Relaxed structures: Ni3CuAl6

In Ni3CuAl6, one Cu atom in 4 was replaced by Zn or Au. All runs used one cell of 40 atoms, in which the atoms and the lattice relaxed.

Ni3CuAl6 (P3m1), relaxed in r2SCAN+SOC:
{"group": "P3m1", "cell": {"a": 4.031, "c": 9.77}, "sites": [["Al", "1a", 0, 0, 0.3308], ["Al", "1a", 0, 0, 0.8206], ["Al", "1b", "1/3", "2/3", 0.5026], ["Al", "1b", "1/3", "2/3", 0.9832], ["Al", "1c", "2/3", "1/3", 0.1803], ["Al", "1c", "2/3", "1/3", 0.6759], ["Cu", "1a", 0, 0, 0.0747], ["Ni", "1a", 0, 0, 0.575], ["Ni", "1c", "2/3", "1/3", 0.4272], ["Ni", "1c", "2/3", "1/3", 0.9297]]}

Ni3CuAl6 (P3m1), relaxed in HSE06:
{"group": "P3m1", "cell": {"a": 4.034, "c": 9.786}, "sites": [["Al", "1a", 0, 0, 0.1801], ["Al", "1a", 0, 0, 0.668], ["Al", "1b", "1/3", "2/3", 0.0191], ["Al", "1b", "1/3", "2/3", 0.4969], ["Al", "1c", "2/3", "1/3", 0.3242], ["Al", "1c", "2/3", "1/3", 0.819], ["Cu", "1a", 0, 0, 0.9258], ["Ni", "1a", 0, 0, 0.4251], ["Ni", "1c", "2/3", "1/3", 0.0697], ["Ni", "1c", "2/3", "1/3", 0.572]]}

Ni3CuAl6 (P3m1), relaxed in HSE12s:
{"group": "P3m1", "cell": {"a": 4.026, "c": 9.776}, "sites": [["Al", "1a", 0, 0, 0.1802], ["Al", "1a", 0, 0, 0.6672], ["Al", "1b", "1/3", "2/3", 0.0198], ["Al", "1b", "1/3", "2/3", 0.4967], ["Al", "1c", "2/3", "1/3", 0.3246], ["Al", "1c", "2/3", "1/3", 0.8189], ["Cu", "1a", 0, 0, 0.9255], ["Ni", "1a", 0, 0, 0.4248], ["Ni", "1c", "2/3", "1/3", 0.0702], ["Ni", "1c", "2/3", "1/3", 0.572]]}

Zn substituting for Cu in Ni3CuAl6 (P3m1), 1 in 4, relaxed in r2SCAN:
{"group": "P3m1", "cell": {"a": 8.082, "c": 9.782}, "sites": [["Al", "1a", 0, 0, 0.1828], ["Al", "1a", 0, 0, 0.6663], ["Al", "1b", "1/3", "2/3", 0.3237], ["Al", "1b", "1/3", "2/3", 0.8201], ["Al", "1c", "2/3", "1/3", 0.0173], ["Al", "1c", "2/3", "1/3", 0.4986], ["Al", "3d", 0.0029, 0.5014, 0.6681], ["Al", "3d", 0.1667, 0.3334, 0.496], ["Al", "3d", 0.1692, 0.3384, 0.0231], ["Al", "3d", 0.3341, 0.1671, 0.3242], ["Al", "3d", 0.3439, 0.172, 0.8175], ["Al", "3d", 0.501, 0.002, 0.1797], ["Cu", "3d", 0.0007, 0.5003, 0.9251], ["Ni", "1a", 0, 0, 0.4248], ["Ni", "1b", "1/3", "2/3", 0.0722], ["Ni", "1b", "1/3", "2/3", 0.572], ["Ni", "3d", 0.3309, 0.1654, 0.0686], ["Ni", "3d", 0.3331, 0.1665, 0.5724], ["Ni", "3d", 0.5002, 0.0005, 0.4246], ["Zn", "1a", 0, 0, 0.9243]]}

Zn substituting for Cu in Ni3CuAl6 (P3m1), 1 in 4, relaxed in PBEsol:
{"group": "P3m1", "cell": {"a": 8.073, "c": 9.777}, "sites": [["Al", "1a", 0, 0, 0.1831], ["Al", "1a", 0, 0, 0.6669], ["Al", "1b", "1/3", "2/3", 0.3234], ["Al", "1b", "1/3", "2/3", 0.82], ["Al", "1c", "2/3", "1/3", 0.0173], ["Al", "1c", "2/3", "1/3", 0.4989], ["Al", "3d", 0.0031, 0.5015, 0.6686], ["Al", "3d", 0.1667, 0.3334, 0.4959], ["Al", "3d", 0.1692, 0.3383, 0.0226], ["Al", "3d", 0.3342, 0.1671, 0.3238], ["Al", "3d", 0.3439, 0.172, 0.8173], ["Al", "3d", 0.501, 0.0019, 0.18], ["Cu", "3d", 0.0007, 0.5003, 0.9255], ["Ni", "1a", 0, 0, 0.4252], ["Ni", "1b", "1/3", "2/3", 0.0721], ["Ni", "1b", "1/3", "2/3", 0.5715], ["Ni", "3d", 0.3309, 0.1655, 0.0685], ["Ni", "3d", 0.333, 0.1665, 0.5719], ["Ni", "3d", 0.5002, 0.0005, 0.425], ["Zn", "1a", 0, 0, 0.9244]]}

Zn substituting for Cu in Ni3CuAl6 (P3m1), 1 in 4, relaxed in r2SCAN+SOC:
{"group": "P3m1", "cell": {"a": 8.082, "c": 9.782}, "sites": [["Al", "1a", 0, 0, 0.1828], ["Al", "1a", 0, 0, 0.6663], ["Al", "1b", "1/3", "2/3", 0.3237], ["Al", "1b", "1/3", "2/3", 0.8202], ["Al", "1c", "2/3", "1/3", 0.0174], ["Al", "1c", "2/3", "1/3", 0.4986], ["Al", "3d", 0.0029, 0.5014, 0.6681], ["Al", "3d", 0.1667, 0.3334, 0.496], ["Al", "3d", 0.1692, 0.3384, 0.0231], ["Al", "3d", 0.3341, 0.1671, 0.3242], ["Al", "3d", 0.3439, 0.172, 0.8175], ["Al", "3d", 0.501, 0.002, 0.1797], ["Cu", "3d", 0.0007, 0.5003, 0.9251], ["Ni", "1a", 0, 0, 0.4248], ["Ni", "1b", "1/3", "2/3", 0.0722], ["Ni", "1b", "1/3", "2/3", 0.572], ["Ni", "3d", 0.3309, 0.1654, 0.0686], ["Ni", "3d", 0.3331, 0.1665, 0.5724], ["Ni", "3d", 0.5002, 0.0005, 0.4246], ["Zn", "1a", 0, 0, 0.9243]]}

Zn substituting for Cu in Ni3CuAl6 (P3m1), 1 in 4, relaxed in HSE06:
{"group": "P3m1", "cell": {"a": 8.089, "c": 9.802}, "sites": [["Al", "1a", 0, 0, 0.184], ["Al", "1a", 0, 0, 0.6653], ["Al", "1b", "1/3", "2/3", 0.3237], ["Al", "1b", "1/3", "2/3", 0.8192], ["Al", "1c", "2/3", "1/3", 0.0191], ["Al", "1c", "2/3", "1/3", 0.4985], ["Al", "3d", 0.0032, 0.5016, 0.6668], ["Al", "3d", 0.1667, 0.3334, 0.4954], ["Al", "3d", 0.1693, 0.3387, 0.0259], ["Al", "3d", 0.3343, 0.1671, 0.3245], ["Al", "3d", 0.3445, 0.1723, 0.8165], ["Al", "3d", 0.5013, 0.0025, 0.1806], ["Cu", "3d", 0.001, 0.5005, 0.9256], ["Ni", "1a", 0, 0, 0.4251], ["Ni", "1b", "1/3", "2/3", 0.0718], ["Ni", "1b", "1/3", "2/3", 0.5709], ["Ni", "3d", 0.3305, 0.1653, 0.068], ["Ni", "3d", 0.333, 0.1665, 0.5715], ["Ni", "3d", 0.5003, 0.0005, 0.4246], ["Zn", "1a", 0, 0, 0.9248]]}

Zn substituting for Cu in Ni3CuAl6 (P3m1), 1 in 4, relaxed in HSE12s:
{"group": "P3m1", "cell": {"a": 8.073, "c": 9.793}, "sites": [["Al", "1a", 0, 0, 0.1843], ["Al", "1a", 0, 0, 0.6645], ["Al", "1b", "1/3", "2/3", 0.324], ["Al", "1b", "1/3", "2/3", 0.8191], ["Al", "1c", "2/3", "1/3", 0.0196], ["Al", "1c", "2/3", "1/3", 0.4984], ["Al", "3d", 0.0032, 0.5016, 0.6659], ["Al", "3d", 0.1667, 0.3334, 0.4951], ["Al", "3d", 0.1694, 0.3388, 0.0267], ["Al", "3d", 0.3343, 0.1672, 0.3249], ["Al", "3d", 0.3445, 0.1722, 0.8163], ["Al", "3d", 0.5013, 0.0027, 0.1807], ["Cu", "3d", 0.0011, 0.5005, 0.9253], ["Ni", "1a", 0, 0, 0.4248], ["Ni", "1b", "1/3", "2/3", 0.0722], ["Ni", "1b", "1/3", "2/3", 0.5708], ["Ni", "3d", 0.3305, 0.1653, 0.0684], ["Ni", "3d", 0.333, 0.1665, 0.5715], ["Ni", "3d", 0.5003, 0.0005, 0.4243], ["Zn", "1a", 0, 0, 0.9247]]}

Au substituting for Cu in Ni3CuAl6 (P3m1), 1 in 4, relaxed in r2SCAN:
{"group": "P3m1", "cell": {"a": 8.093, "c": 9.819}, "sites": [["Al", "1a", 0, 0, 0.1831], ["Al", "1a", 0, 0, 0.6621], ["Al", "1b", "1/3", "2/3", 0.3244], ["Al", "1b", "1/3", "2/3", 0.8203], ["Al", "1c", "2/3", "1/3", 0.0176], ["Al", "1c", "2/3", "1/3", 0.4968], ["Al", "3d", 0.0022, 0.5011, 0.668], ["Al", "3d", 0.1669, 0.3337, 0.4966], ["Al", "3d", 0.1691, 0.3381, 0.0228], ["Al", "3d", 0.3341, 0.167, 0.3244], ["Al", "3d", 0.3444, 0.1722, 0.8171], ["Al", "3d", 0.5008, 0.0015, 0.1803], ["Au", "1a", 0, 0, 0.9166], ["Cu", "3d", 0.5001, 0.0002, 0.926], ["Ni", "1a", 0, 0, 0.4239], ["Ni", "1b", "1/3", "2/3", 0.0711], ["Ni", "1b", "1/3", "2/3", 0.5727], ["Ni", "3d", 0.0001, 0.5, 0.4248], ["Ni", "3d", 0.3346, 0.1673, 0.5714], ["Ni", "3d", 0.3363, 0.1681, 0.0724]]}

Au substituting for Cu in Ni3CuAl6 (P3m1), 1 in 4, relaxed in PBEsol:
{"group": "P3m1", "cell": {"a": 8.084, "c": 9.812}, "sites": [["Al", "1a", 0, 0, 0.1835], ["Al", "1a", 0, 0, 0.6627], ["Al", "1b", "1/3", "2/3", 0.324], ["Al", "1b", "1/3", "2/3", 0.8203], ["Al", "1c", "2/3", "1/3", 0.0171], ["Al", "1c", "2/3", "1/3", 0.4969], ["Al", "3d", 0.0025, 0.5012, 0.6685], ["Al", "3d", 0.1668, 0.3337, 0.4965], ["Al", "3d", 0.1691, 0.3382, 0.0225], ["Al", "3d", 0.3341, 0.1671, 0.324], ["Al", "3d", 0.3447, 0.1723, 0.8169], ["Al", "3d", 0.5008, 0.0016, 0.1806], ["Au", "1a", 0, 0, 0.9172], ["Cu", "3d", 0.5, 0, 0.9263], ["Ni", "1a", 0, 0, 0.4243], ["Ni", "1b", "1/3", "2/3", 0.0712], ["Ni", "1b", "1/3", "2/3", 0.5722], ["Ni", "3d", 0, 0.5, 0.4252], ["Ni", "3d", 0.3346, 0.1673, 0.571], ["Ni", "3d", 0.3362, 0.1681, 0.0722]]}

Au substituting for Cu in Ni3CuAl6 (P3m1), 1 in 4, relaxed in r2SCAN+SOC:
{"group": "P3m1", "cell": {"a": 8.092, "c": 9.817}, "sites": [["Al", "1a", 0, 0, 0.1832], ["Al", "1a", 0, 0, 0.6625], ["Al", "1b", "1/3", "2/3", 0.3244], ["Al", "1b", "1/3", "2/3", 0.8203], ["Al", "1c", "2/3", "1/3", 0.0175], ["Al", "1c", "2/3", "1/3", 0.4968], ["Al", "3d", 0.0021, 0.5011, 0.668], ["Al", "3d", 0.1669, 0.3337, 0.4967], ["Al", "3d", 0.169, 0.338, 0.0224], ["Al", "3d", 0.3341, 0.167, 0.3244], ["Al", "3d", 0.3438, 0.1719, 0.8172], ["Al", "3d", 0.5007, 0.0014, 0.1803], ["Au", "1a", 0, 0, 0.9171], ["Cu", "3d", 0.5001, 0.0002, 0.9259], ["Ni", "1a", 0, 0, 0.424], ["Ni", "1b", "1/3", "2/3", 0.0711], ["Ni", "1b", "1/3", "2/3", 0.5727], ["Ni", "3d", 0.0001, 0.5, 0.4248], ["Ni", "3d", 0.3346, 0.1673, 0.5714], ["Ni", "3d", 0.3362, 0.1681, 0.0724]]}

Au substituting for Cu in Ni3CuAl6 (P3m1), 1 in 4, relaxed in HSE06:
{"group": "P3m1", "cell": {"a": 8.098, "c": 9.831}, "sites": [["Al", "1a", 0, 0, 0.1841], ["Al", "1a", 0, 0, 0.6618], ["Al", "1b", "1/3", "2/3", 0.3244], ["Al", "1b", "1/3", "2/3", 0.8194], ["Al", "1c", "2/3", "1/3", 0.0192], ["Al", "1c", "2/3", "1/3", 0.4963], ["Al", "3d", 0.002, 0.501, 0.6668], ["Al", "3d", 0.1669, 0.3338, 0.4962], ["Al", "3d", 0.1689, 0.3379, 0.0247], ["Al", "3d", 0.3341, 0.167, 0.3246], ["Al", "3d", 0.3435, 0.1718, 0.8164], ["Al", "3d", 0.5007, 0.0015, 0.181], ["Au", "1a", 0, 0, 0.9178], ["Cu", "3d", 0.5, 0.0001, 0.9265], ["Ni", "1a", 0, 0, 0.4244], ["Ni", "1b", "1/3", "2/3", 0.0701], ["Ni", "1b", "1/3", "2/3", 0.5719], ["Ni", "3d", 0.0001, 0.5, 0.4248], ["Ni", "3d", 0.3345, 0.1673, 0.5706], ["Ni", "3d", 0.3361, 0.1681, 0.072]]}

Au substituting for Cu in Ni3CuAl6 (P3m1), 1 in 4, relaxed in HSE12s:
{"group": "P3m1", "cell": {"a": 8.081, "c": 9.82}, "sites": [["Al", "1a", 0, 0, 0.1842], ["Al", "1a", 0, 0, 0.6612], ["Al", "1b", "1/3", "2/3", 0.3247], ["Al", "1b", "1/3", "2/3", 0.8193], ["Al", "1c", "2/3", "1/3", 0.0194], ["Al", "1c", "2/3", "1/3", 0.4959], ["Al", "3d", 0.002, 0.501, 0.6659], ["Al", "3d", 0.1669, 0.3339, 0.4961], ["Al", "3d", 0.1689, 0.3378, 0.0256], ["Al", "3d", 0.334, 0.167, 0.325], ["Al", "3d", 0.3435, 0.1718, 0.8163], ["Al", "3d", 0.5008, 0.0016, 0.1811], ["Au", "1a", 0, 0, 0.9175], ["Cu", "3d", 0.0001, 0.5, 0.9263], ["Ni", "1a", 0, 0, 0.4242], ["Ni", "1b", "1/3", "2/3", 0.0705], ["Ni", "1b", "1/3", "2/3", 0.5717], ["Ni", "3d", 0, 0.5, 0.4245], ["Ni", "3d", 0.3345, 0.1673, 0.5706], ["Ni", "3d", 0.3361, 0.168, 0.0725]]}
